Relaxed structures: BaPd2Al5

One point defect at a time was put into BaPd2Al5: Pd vacancy; Ba vacancy; H interstitial. The perfect cell has 32 atoms. Its lattice was held, and the atoms relaxed.

A neutral Pd vacancy in BaPd2Al5 (Immm), 32-atom cell, relaxed in r2SCAN:
{"group": "Fmm2", "cell": {"a": 8.415, "b": 14.694, "c": 20.539}, "sites": [["Al", "4a", 0, 0, 0.5008], ["Al", "4a", 0, 0, 0.9846], ["Al", "8b", 0.25, 0.25, 0.2506], ["Al", "8c", 0, 0.1545, 0.168], ["Al", "8c", 0, 0.1551, 0.3306], ["Al", "8c", 0, 0.1573, 0.6708], ["Al", "8c", 0, 0.1602, 0.8333], ["Al", "16e", 0.2493, 0.0927, 0.4229], ["Al", "16e", 0.2498, 0.0933, 0.5792], ["Ba", "8c", 0, 0.2496, 0.0011], ["Ba", "8d", 0.2483, 0, 0.7505], ["Pd", "4a", 0, 0, 0.1085], ["Pd", "4a", 0, 0, 0.3844], ["Pd", "4a", 0, 0, 0.6166], ["Pd", "8b", 0.25, 0.25, 0.1348], ["Pd", "8b", 0.25, 0.25, 0.3672]]}

A neutral Pd vacancy in BaPd2Al5 (Immm), 32-atom cell, relaxed in PBEsol:
{"group": "Fmm2", "cell": {"a": 8.348, "b": 14.608, "c": 20.372}, "sites": [["Al", "4a", 0, 0, 0.0006], ["Al", "4a", 0, 0, 0.4844], ["Al", "8b", 0.25, 0.25, 0.2506], ["Al", "8c", 0, 0.1536, 0.6693], ["Al", "8c", 0, 0.1552, 0.829], ["Al", "8c", 0, 0.1565, 0.1719], ["Al", "8c", 0, 0.1569, 0.3338], ["Al", "16e", 0.2486, 0.0934, 0.9237], ["Al", "16e", 0.25, 0.0941, 0.0778], ["Ba", "8c", 0, 0.2495, 0.5011], ["Ba", "8d", 0.2485, 0, 0.2504], ["Pd", "4a", 0, 0, 0.1172], ["Pd", "4a", 0, 0, 0.6089], ["Pd", "4a", 0, 0, 0.8835], ["Pd", "8b", 0.25, 0.25, 0.134], ["Pd", "8b", 0.25, 0.25, 0.3678]]}

A neutral Ba vacancy in BaPd2Al5 (Immm), 32-atom cell, relaxed in r2SCAN:
{"group": "Fmmm", "cell": {"a": 8.415, "b": 14.694, "c": 20.539}, "sites": [["Al", "8d", 0.25, 0, 0.25], ["Al", "8h", 0, 0.2479, 0], ["Al", "16m", 0, 0.0927, 0.3321], ["Al", "16m", 0, 0.0931, 0.1642], ["Al", "32p", 0.2459, 0.1551, 0.0766], ["Ba", "4b", 0, 0, 0.5], ["Ba", "8f", 0.25, 0.25, 0.25], ["Pd", "16m", 0, 0.2482, 0.3847], ["Pd", "16n", 0.2492, 0, 0.1338]]}

A neutral Ba vacancy in BaPd2Al5 (Immm), 32-atom cell, relaxed in PBEsol:
{"group": "Fmmm", "cell": {"a": 8.348, "b": 14.608, "c": 20.372}, "sites": [["Al", "8d", 0.25, 0, 0.25], ["Al", "8h", 0, 0.2498, 0.5], ["Al", "16m", 0, 0.0933, 0.3301], ["Al", "16m", 0, 0.094, 0.1676], ["Al", "32p", 0.2453, 0.1542, 0.0759], ["Ba", "4b", 0, 0, 0.5], ["Ba", "8f", 0.25, 0.25, 0.25], ["Pd", "16m", 0, 0.2482, 0.3837], ["Pd", "16n", 0.2487, 0, 0.1332]]}

A neutral H interstitial in BaPd2Al5 (Immm), 32-atom cell, relaxed in r2SCAN:
{"group": "Fmm2", "cell": {"a": 8.415, "b": 20.539, "c": 14.694}, "sites": [["Al", "8c", 0, 0.0766, 0.1593], ["Al", "8c", 0, 0.0811, 0.8461], ["Al", "8c", 0, 0.0855, 0.6585], ["Al", "8c", 0, 0.0883, 0.3458], ["Al", "8c", 0, 0.248, 0.0036], ["Al", "8d", 0.2173, 0, 0.744], ["Al", "16e", 0.2484, 0.1698, 0.097], ["Al", "16e", 0.249, 0.1702, 0.9102], ["Ba", "8c", 0, 0.2497, 0.7525], ["Ba", "8d", 0.2434, 0, 0.4972], ["H", "4a", 0, 0, 0.3769], ["Pd", "8c", 0, 0.1323, 0.0035], ["Pd", "8c", 0, 0.137, 0.5035], ["Pd", "16e", 0.2471, 0.1148, 0.2538]]}

A neutral H interstitial in BaPd2Al5 (Immm), 32-atom cell, relaxed in PBEsol:
{"group": "Fmm2", "cell": {"a": 8.348, "b": 20.372, "c": 14.608}, "sites": [["Al", "8c", 0, 0.0757, 0.3419], ["Al", "8c", 0, 0.0787, 0.6535], ["Al", "8c", 0, 0.0818, 0.8421], ["Al", "8c", 0, 0.0882, 0.1544], ["Al", "8c", 0, 0.2482, 0.4961], ["Al", "8d", 0.2333, 0, 0.7557], ["Al", "16e", 0.2485, 0.1719, 0.5903], ["Al", "16e", 0.2487, 0.1707, 0.4023], ["Ba", "8c", 0, 0.2492, 0.7475], ["Ba", "8d", 0.2434, 0, 0.0035], ["H", "4a", 0, 0, 0.1213], ["Pd", "8c", 0, 0.1317, 0.4968], ["Pd", "8c", 0, 0.136, 0.9961], ["Pd", "16e", 0.2482, 0.116, 0.2461]]}
